Relaxed structures: NbCoSn

Films of NbCoSn with (110) faces were cut to different thicknesses. Each has the bulk's composition, and bare surfaces. The in-plane lattice was held at the bulk's, and all atoms relaxed.

The (110) surface of NbCoSn (F-43m), 4.2 Å film, relaxed in PBEsol (VASP):
6
Lattice="5.891 0 0 0 4.1656 0 0 0 15.0828" pbc="T T F"
Sn 2.884 2.083 6.214
Co 4.466 0 6.625
Nb 0.014 2.083 6.777
Nb 2.959 0 8.305
Co 1.521 2.083 8.458
Sn 5.83 0 8.869

The (110) surface of NbCoSn (F-43m), 6.2 Å film, relaxed in PBEsol (VASP):
9
Lattice="5.891 0 0 0 4.1656 0 0 0 17.1656" pbc="T T F"
Sn 2.856 2.083 6.344
Co 4.465 0 6.64
Nb 5.836 2.083 6.619
Sn 0.116 0 8.583
Nb 3.05 0 8.583
Co 1.449 2.083 8.583
Co 4.465 0 10.526
Nb 5.836 2.083 10.547
Sn 2.856 2.083 10.821

The (110) surface of NbCoSn (F-43m), 8.3 Å film, relaxed in PBEsol (VASP):
12
Lattice="5.891 0 0 0 4.1656 0 0 0 19.2484" pbc="T T F"
Sn 2.864 2.083 6.277
Co 4.466 0 6.666
Nb 5.862 2.083 6.655
Nb 2.979 0 8.47
Co 1.46 2.083 8.518
Sn 0.042 0 8.698
Sn 2.988 2.083 10.55
Co 4.406 0 10.731
Nb 0.034 2.083 10.778
Nb 2.916 0 12.594
Co 1.52 2.083 12.582
Sn 5.809 0 12.971

The (110) surface of NbCoSn (F-43m), 10.4 Å film, relaxed in PBEsol (VASP):
15
Lattice="5.891 0 0 0 4.1656 0 0 0 21.3312" pbc="T T F"
Sn 2.857 2.083 6.302
Co 4.455 0 6.646
Nb 5.85 2.083 6.639
Nb 3.007 0 8.518
Co 1.459 2.083 8.543
Sn 0.063 0 8.642
Co 4.435 0 10.666
Sn 2.922 2.083 10.666
Nb 5.865 2.083 10.666
Sn 0.063 0 12.689
Nb 3.007 0 12.813
Co 1.459 2.083 12.788
Co 4.455 0 14.685
Nb 5.85 2.083 14.692
Sn 2.857 2.083 15.029
